Relaxed structures: V3Mo8

In V3Mo8, one V atom in 9 (site 2 of 2) was replaced by Ti, Cr or Nb. All runs used one cell of 33 atoms, in which the atoms and the lattice relaxed.

V3Mo8 (C2/m), relaxed in PBEsol:
{"group": "C2/m", "cell": {"a": 9.75, "b": 3.086, "c": 11.09, "beta": 105.12}, "sites": [["Mo", "4i", 0.0457, 0.5, 0.8178], ["Mo", "4i", 0.1352, 0.5, 0.4557], ["Mo", "4i", 0.1817, 0, 0.2735], ["Mo", "4i", 0.2267, 0.5, 0.091], ["V", "2a", 0, 0, 0], ["V", "4i", 0.0901, 0, 0.6353]]}

V3Mo8 (C2/m), relaxed in r2SCAN+rVV10:
{"group": "C2/m", "cell": {"a": 9.799, "b": 3.098, "c": 11.133, "beta": 105.08}, "sites": [["Mo", "4i", 0.0457, 0.5, 0.8179], ["Mo", "4i", 0.1353, 0.5, 0.4556], ["Mo", "4i", 0.1815, 0, 0.2734], ["Mo", "4i", 0.2269, 0.5, 0.0911], ["V", "2a", 0, 0, 0], ["V", "4i", 0.0901, 0, 0.6352]]}

Ti substituting for V (site 2 of 2) in V3Mo8 (C2/m), 1 in 9, relaxed in r2SCAN:
33
Lattice="4.9198 -4.6659 0.003 -4.9198 -4.6659 -0.003 2.9098 0 -10.7891" pbc="T T T"
V 2.91 -6.224 -10.784
V 7.826 -4.666 -10.781
V 2.91 -3.108 -10.784
Mo -0.038 -6.221 -9.803
Mo 4.88 -4.666 -9.805
Mo -0.038 -3.11 -9.803
Mo 1.931 -7.777 -8.829
Mo 1.932 -4.666 -8.825
Mo 1.931 -1.555 -8.829
Mo 3.901 -6.221 -7.847
Mo -1.017 -4.666 -7.847
Mo 3.901 -3.111 -7.847
V 0.968 -6.219 -6.86
V 5.88 -4.666 -6.851
V 0.968 -3.112 -6.86
Mo 2.932 -7.76 -5.896
Mo 2.914 -4.666 -5.875
Mo 2.932 -1.572 -5.896
Mo -0.025 -7.763 -4.928
Mo -0.007 -4.666 -4.917
Mo -0.025 -1.569 -4.928
V 1.948 -6.22 -3.937
Ti -2.971 -4.666 -3.936
V 1.948 -3.112 -3.937
Mo -0.975 -6.233 -2.936
Mo 3.928 -4.666 -2.947
Mo -0.975 -3.099 -2.936
Mo 0.981 -4.666 -1.963
Mo 0.964 -7.761 -1.939
Mo 0.964 -1.57 -1.939
Mo 2.944 -6.219 -0.977
Mo -1.968 -4.666 -0.983
Mo 2.944 -3.112 -0.977

Ti substituting for V (site 2 of 2) in V3Mo8 (C2/m), 1 in 9, relaxed in PBEsol:
33
Lattice="4.8816 -4.6354 -0.0019 -4.8816 -4.6354 0.0019 2.8979 0 -10.7269" pbc="T T T"
V 2.898 -6.182 -10.722
V 7.776 -4.635 -10.725
V 2.898 -3.088 -10.722
Mo 4.848 -4.635 -9.753
Mo -0.031 -6.181 -9.745
Mo -0.031 -3.09 -9.745
Mo 1.924 -7.726 -8.777
Mo 1.925 -4.635 -8.773
Mo 1.924 -1.545 -8.777
Mo 3.88 -6.18 -7.801
Mo -1 -4.635 -7.796
Mo 3.88 -3.091 -7.801
V 0.967 -6.179 -6.82
V 5.841 -4.635 -6.818
V 0.967 -3.092 -6.82
Mo 2.912 -7.711 -5.86
Mo 2.912 -1.56 -5.86
Mo 2.895 -4.635 -5.841
Mo -0.016 -7.713 -4.898
Mo 0.001 -4.635 -4.889
Mo -0.016 -1.557 -4.898
V 1.936 -6.179 -3.914
Ti -2.945 -4.635 -3.909
V 1.936 -3.092 -3.914
Mo -0.968 -6.191 -2.92
Mo 3.897 -4.635 -2.934
Mo -0.968 -3.079 -2.92
Mo 0.976 -4.635 -1.953
Mo 0.961 -7.712 -1.931
Mo 0.961 -1.558 -1.931
Mo 2.926 -6.179 -0.973
Mo -1.948 -4.635 -0.973
Mo 2.926 -3.092 -0.973

Ti substituting for V (site 2 of 2) in V3Mo8 (C2/m), 1 in 9, relaxed in r2SCAN+rVV10:
33
Lattice="4.9074 -4.655 0.0019 -4.9074 -4.655 -0.0019 2.9047 0 -10.7655" pbc="T T T"
V 2.905 -6.209 -10.761
V 7.809 -4.655 -10.759
V 2.905 -3.101 -10.761
Mo -0.037 -6.207 -9.781
Mo 4.869 -4.655 -9.785
Mo -0.037 -3.103 -9.781
Mo 1.928 -7.759 -8.81
Mo 1.929 -4.655 -8.806
Mo 1.928 -1.551 -8.81
Mo 3.893 -6.206 -7.829
Mo -1.012 -4.655 -7.828
Mo 3.893 -3.104 -7.829
V 0.967 -6.205 -6.845
V 5.866 -4.655 -6.837
V 0.967 -3.105 -6.845
Mo 2.925 -7.742 -5.883
Mo 2.907 -4.655 -5.862
Mo 2.925 -1.568 -5.883
Mo -0.023 -7.745 -4.917
Mo -0.005 -4.655 -4.906
Mo -0.023 -1.565 -4.917
V 1.944 -6.205 -3.928
Ti -2.963 -4.655 -3.927
V 1.944 -3.105 -3.928
Mo -0.973 -6.218 -2.93
Mo 3.917 -4.655 -2.941
Mo -0.973 -3.092 -2.93
Mo 0.979 -4.655 -1.959
Mo 0.962 -7.744 -1.935
Mo 0.962 -1.566 -1.935
Mo 2.938 -6.205 -0.975
Mo -1.962 -4.655 -0.98
Mo 2.938 -3.105 -0.975

Cr substituting for V (site 2 of 2) in V3Mo8 (C2/m), 1 in 9, relaxed in r2SCAN:
33
Lattice="4.9061 -4.6538 0.0023 -4.9061 -4.6538 -0.0023 2.9031 0 -10.7636" pbc="T T T"
Mo -0.042 -6.205 -9.786
Mo 4.866 -4.654 -9.78
Mo -0.042 -3.103 -9.786
Mo 1.926 -7.756 -8.801
Mo 1.925 -4.654 -8.804
Mo 1.926 -1.551 -8.801
Mo 3.891 -6.205 -7.816
Mo -1.018 -4.654 -7.82
Mo 3.891 -3.103 -7.816
V 0.956 -6.208 -6.833
V 5.867 -4.654 -6.835
V 0.956 -3.1 -6.833
Mo 2.912 -4.654 -5.858
Mo 2.899 -7.765 -5.848
Mo 2.899 -1.542 -5.848
Mo 0.003 -7.764 -4.897
Mo -0.007 -4.654 -4.903
Mo 0.003 -1.544 -4.897
V 1.945 -6.204 -3.926
Cr -2.964 -4.654 -3.93
V 1.945 -3.103 -3.926
Mo -0.993 -6.2 -2.951
Mo -0.993 -3.108 -2.951
Mo 3.921 -4.654 -2.941
Mo 0.986 -7.764 -1.973
Mo 0.975 -4.654 -1.961
Mo 0.986 -1.543 -1.973
Mo 2.947 -6.207 -0.983
Mo -1.964 -4.654 -0.984
Mo 2.947 -3.1 -0.983
V -0.002 -6.203 -0.003
V -4.903 -4.654 -0.004
V -0.002 -3.104 -0.003

Cr substituting for V (site 2 of 2) in V3Mo8 (C2/m), 1 in 9, relaxed in PBEsol:
33
Lattice="4.8698 -4.6242 -0.0003 -4.8698 -4.6242 0.0003 2.8874 0 -10.6954" pbc="T T T"
Mo -0.039 -6.165 -9.724
Mo 4.832 -4.624 -9.721
Mo -0.039 -3.083 -9.724
Mo 1.916 -7.707 -8.745
Mo 1.915 -4.624 -8.748
Mo 1.916 -1.542 -8.745
Mo 3.869 -6.166 -7.766
Mo -1.004 -4.624 -7.767
Mo 3.869 -3.083 -7.766
V 0.953 -6.168 -6.79
V 5.828 -4.624 -6.793
V 0.953 -3.08 -6.79
Mo 2.879 -7.715 -5.812
Mo 2.89 -4.624 -5.821
Mo 2.879 -1.533 -5.812
Mo 0.007 -7.713 -4.868
Mo -0.003 -4.624 -4.872
Mo 0.007 -1.535 -4.868
V 1.932 -6.166 -3.9
Cr -2.94 -4.624 -3.902
V 1.932 -3.083 -3.9
Mo -0.986 -6.161 -2.933
Mo 3.892 -4.624 -2.926
Mo -0.986 -3.087 -2.933
Mo 0.979 -7.714 -1.96
Mo 0.979 -1.534 -1.96
Mo 0.97 -4.624 -1.949
Mo 2.929 -6.168 -0.976
Mo -1.946 -4.624 -0.976
Mo 2.929 -3.081 -0.976
V -0.002 -6.164 -0.003
V -4.867 -4.624 -0.002
V -0.002 -3.084 -0.003

Cr substituting for V (site 2 of 2) in V3Mo8 (C2/m), 1 in 9, relaxed in r2SCAN+rVV10:
33
Lattice="4.8938 -4.6427 0.0014 -4.8938 -4.6427 -0.0014 2.8978 0 -10.741" pbc="T T T"
Mo -0.041 -6.19 -9.766
Mo 4.855 -4.643 -9.76
Mo -0.041 -3.096 -9.766
Mo 1.923 -7.738 -8.783
Mo 1.922 -4.643 -8.786
Mo 1.923 -1.548 -8.783
Mo 3.883 -6.19 -7.8
Mo -1.013 -4.643 -7.803
Mo 3.883 -3.095 -7.8
V 0.955 -6.193 -6.818
V 5.853 -4.643 -6.821
V 0.955 -3.092 -6.818
Mo 2.892 -7.747 -5.836
Mo 2.905 -4.643 -5.846
Mo 2.892 -1.539 -5.836
Mo 0.005 -7.745 -4.887
Mo -0.006 -4.643 -4.893
Mo 0.005 -1.54 -4.887
V 1.941 -6.189 -3.918
Cr -2.955 -4.643 -3.921
V 1.941 -3.096 -3.918
Mo -0.991 -6.185 -2.945
Mo 3.911 -4.643 -2.936
Mo -0.991 -3.101 -2.945
Mo 0.984 -7.746 -1.969
Mo 0.973 -4.643 -1.957
Mo 0.984 -1.539 -1.969
Mo 2.941 -6.193 -0.981
Mo -1.958 -4.643 -0.981
Mo 2.941 -3.093 -0.981
V -0.002 -6.189 -0.003
V -4.891 -4.643 -0.003
V -0.002 -3.097 -0.003

Nb substituting for V (site 2 of 2) in V3Mo8 (C2/m), 1 in 9, relaxed in r2SCAN:
33
Lattice="4.929 -4.6719 0.0033 -4.929 -4.6719 -0.0033 2.9144 0 -10.8067" pbc="T T T"
V 2.913 -6.23 -10.799
V 7.837 -4.672 -10.795
V 2.913 -3.114 -10.799
Mo -0.04 -6.229 -9.819
Mo 4.887 -4.672 -9.821
Mo -0.04 -3.115 -9.819
Mo 1.935 -7.787 -8.843
Mo 1.936 -4.672 -8.839
Mo 1.935 -1.557 -8.843
Mo 3.909 -6.228 -7.862
Mo -1.017 -4.672 -7.864
Mo 3.909 -3.116 -7.862
V 0.97 -6.226 -6.875
V 5.888 -4.672 -6.885
V 0.97 -3.118 -6.875
Mo 2.939 -7.768 -5.912
Mo 2.924 -4.672 -5.889
Mo 2.939 -1.576 -5.912
Mo -0.027 -7.77 -4.939
Mo 0.01 -4.672 -4.932
Mo -0.027 -1.574 -4.939
V 1.951 -6.211 -3.943
Nb -2.978 -4.672 -3.943
V 1.951 -3.133 -3.943
Mo -0.975 -6.243 -2.938
Mo 3.915 -4.672 -2.944
Mo -0.975 -3.101 -2.938
Mo 0.979 -4.672 -1.962
Mo 0.964 -7.77 -1.936
Mo 0.964 -1.574 -1.936
Mo 2.949 -6.227 -0.974
Mo -1.969 -4.672 -0.964
Mo 2.949 -3.117 -0.974

Nb substituting for V (site 2 of 2) in V3Mo8 (C2/m), 1 in 9, relaxed in PBEsol:
33
Lattice="4.8909 -4.6422 -0.0008 -4.8909 -4.6422 0.0008 2.901 0 -10.7419" pbc="T T T"
V 2.9 -6.19 -10.734
V 7.786 -4.642 -10.735
V 2.9 -3.094 -10.734
Mo -0.034 -6.19 -9.759
Mo 4.855 -4.642 -9.765
Mo -0.034 -3.095 -9.759
Mo 1.927 -7.738 -8.79
Mo 1.928 -4.642 -8.785
Mo 1.927 -1.547 -8.79
Mo 3.888 -6.188 -7.814
Mo -1 -4.642 -7.812
Mo 3.888 -3.096 -7.814
V 0.968 -6.186 -6.834
V 5.849 -4.642 -6.848
V 0.968 -3.098 -6.834
Mo 2.918 -7.719 -5.877
Mo 2.903 -4.642 -5.854
Mo 2.918 -1.565 -5.877
Mo -0.02 -7.721 -4.909
Mo 0.016 -4.642 -4.902
Mo -0.02 -1.563 -4.909
V 1.939 -6.172 -3.919
Nb -2.952 -4.642 -3.915
V 1.939 -3.112 -3.919
Mo -0.967 -6.203 -2.921
Mo 3.885 -4.642 -2.931
Mo -0.967 -3.081 -2.921
Mo 0.973 -4.642 -1.95
Mo 0.96 -7.721 -1.926
Mo 0.96 -1.563 -1.926
Mo 2.931 -6.187 -0.969
Mo -1.95 -4.642 -0.956
Mo 2.931 -3.097 -0.969

Nb substituting for V (site 2 of 2) in V3Mo8 (C2/m), 1 in 9, relaxed in r2SCAN+rVV10:
33
Lattice="4.9165 -4.661 0.0023 -4.9165 -4.661 -0.0023 2.9093 0 -10.7836" pbc="T T T"
V 2.908 -6.216 -10.776
V 7.82 -4.661 -10.773
V 2.908 -3.107 -10.776
Mo -0.039 -6.215 -9.798
Mo 4.876 -4.661 -9.801
Mo -0.039 -3.107 -9.798
Mo 1.932 -7.769 -8.824
Mo 1.933 -4.661 -8.82
Mo 1.932 -1.553 -8.824
Mo 3.901 -6.213 -7.845
Mo -1.012 -4.661 -7.846
Mo 3.901 -3.109 -7.845
V 0.969 -6.212 -6.86
V 5.875 -4.661 -6.871
V 0.969 -3.111 -6.86
Mo 2.932 -7.75 -5.9
Mo 2.917 -4.661 -5.877
Mo 2.932 -1.572 -5.9
Mo -0.025 -7.752 -4.928
Mo 0.012 -4.661 -4.921
Mo -0.025 -1.57 -4.928
V 1.947 -6.197 -3.934
Nb -2.97 -4.661 -3.933
V 1.947 -3.125 -3.934
Mo -0.973 -6.229 -2.932
Mo 3.905 -4.661 -2.939
Mo -0.973 -3.093 -2.932
Mo 0.977 -4.661 -1.957
Mo 0.962 -7.752 -1.932
Mo 0.962 -1.57 -1.932
Mo 2.943 -6.212 -0.972
Mo -1.963 -4.661 -0.962
Mo 2.943 -3.11 -0.972
